Ag13In2 (P-1)

The starting structure is a calculated one from the Alexandria database (agm003285477).

How was it computed?
We optimised the atoms and lattice with plane-wave r2SCAN in our DFT code, keeping the symmetry. For comparison we relaxed it with PBEsol (our DFT code) and the machine-learned potential PET-OMAD-S.

Computing times, on virtual CPUs of a shared AMD EPYC server
Method | k-points | One run
r2SCAN (our DFT code) | 7×5×5 | 4.2 min on 6 CPUs
r2SCAN (VASP) | 7×5×5 | not given
PBEsol (our DFT code) | 7×5×5 | 2.1 min on 2 CPUs
TM (VASP) | 7×5×5 | not given
r2SCAN+SOC (our DFT code) | 7×5×5 | 73 s on 16 CPUs
HSE06 (our DFT code) | 7×5×5 | 4.3 min on 16 CPUs
PET-OMAD-S | n/a | under 1 s on 1 CPU
One run is the wall time to compute the 15-atom cell from scratch, at fixed geometry with those k-points, plus any analysis of its bands, orbitals and charges, which differs between methods.

The density of states is a broadened average over interpolated bands, and can be 20% or more from the value at the Fermi level itself.

Where are the atoms?
The crystal is triclinic, P-1 (No. 2), with a = 5.113 Å, b = 7.193 Å, c = 7.759 Å, α = 71.0°, β = 83.8°, γ = 89.1°. Its sites are Ag 1a (0, 0, 0), 2i (0.137, 0.268, 0.198), 2i (0.201, 0.403, 0.805), 2i (0.271, 0.533, 0.397), 2i (0.666, 0.334, 0.001), 2i (0.603, 0.202, 0.399), 2i (0.535, 0.066, 0.804); In 2i (0.072, 0.140, 0.605).

What does the calculation predict?
Property | r2SCAN | PBEsol | PET-OMAD-S
Formation energy (eV/atom) | −0.025 | −0.033 | −0.020
Volume per atom (Å³) | 17.87 | 17.25 | 17.22
Bulk modulus (GPa) | n/a | 111 | 105
Density of states within 0.4 eV of E_F (states/eV per atom) | 0.27 | 0.28 | n/a
Shear modulus (GPa) | n/a | 31 | 33
Debye temperature from elasticity (K) | n/a | 223 | 231
Highest phonon at Γ (cm⁻¹) | n/a | 162 | 164

It has no band gap in r2SCAN. It has none in HSE06 either.

What is known of its stability?
At 0 K, PBEsol finds no imaginary vibration at the zone centre.